Relaxed structures: La4Sb3

In La4Sb3, one Sb atom in 12 was replaced by In, Pb or Bi. All runs used one cell of 28 atoms, in which the atoms and the lattice relaxed.

La4Sb3 (I-43d), relaxed in r2SCAN (VASP):
{"group": "I-43d", "cell": {"a": 9.728}, "sites": [["La", "16c", 0.0699, 0.0699, 0.0699], ["Sb", "12a", 0, 0.25, 0.375]]}

In substituting for Sb in La4Sb3 (I-43d), 1 in 12, relaxed in PBEsol (VASP):
{"group": "P-4", "cell": {"a": 9.57, "c": 9.598}, "sites": [["In", "1a", 0, 0, 0], ["La", "4h", 0.0694, 0.6743, 0.0531], ["La", "4h", 0.0728, 0.821, 0.6947], ["La", "4h", 0.1795, 0.4283, 0.445], ["La", "4h", 0.3205, 0.4275, 0.8028], ["Sb", "1d", 0.5, 0.5, 0.5], ["Sb", "2g", 0, 0.5, 0.7477], ["Sb", "4h", 0.1236, 0.7497, 0.3742], ["Sb", "4h", 0.2524, 0.3742, 0.1249]]}

Pb substituting for Sb in La4Sb3 (I-43d), 1 in 12, relaxed in PBEsol (VASP):
{"group": "P-4", "cell": {"a": 9.583, "c": 9.591}, "sites": [["La", "4h", 0.0696, 0.6745, 0.0538], ["La", "4h", 0.072, 0.8206, 0.6942], ["La", "4h", 0.1791, 0.4289, 0.4454], ["La", "4h", 0.3211, 0.4281, 0.8029], ["Pb", "1a", 0, 0, 0], ["Sb", "1d", 0.5, 0.5, 0.5], ["Sb", "2g", 0, 0.5, 0.7486], ["Sb", "4h", 0.1247, 0.75, 0.374], ["Sb", "4h", 0.252, 0.374, 0.1249]]}

Bi substituting for Sb in La4Sb3 (I-43d), 1 in 12, relaxed in PBEsol (VASP):
{"group": "P-4", "cell": {"a": 9.585, "c": 9.582}, "sites": [["Bi", "1a", 0, 0, 0], ["La", "4h", 0.0714, 0.6741, 0.0539], ["La", "4h", 0.0723, 0.8203, 0.6936], ["La", "4h", 0.1787, 0.4296, 0.4456], ["La", "4h", 0.3209, 0.4287, 0.8032], ["Sb", "1d", 0.5, 0.5, 0.5], ["Sb", "2g", 0, 0.5, 0.749], ["Sb", "4h", 0.1255, 0.7505, 0.3736], ["Sb", "4h", 0.2508, 0.3739, 0.1248]]}

Bi substituting for Sb in La4Sb3 (I-43d), 1 in 12, relaxed in r2SCAN (VASP):
{"group": "P-4", "cell": {"a": 9.741, "c": 9.726}, "sites": [["Bi", "1a", 0, 0, 0], ["La", "4h", 0.07, 0.675, 0.0554], ["La", "4h", 0.0711, 0.8193, 0.6922], ["La", "4h", 0.1797, 0.4313, 0.4438], ["La", "4h", 0.3196, 0.4305, 0.8041], ["Sb", "1d", 0.5, 0.5, 0.5], ["Sb", "2g", 0, 0.5, 0.7491], ["Sb", "4h", 0.1261, 0.7509, 0.3736], ["Sb", "4h", 0.2508, 0.3738, 0.1245]]}
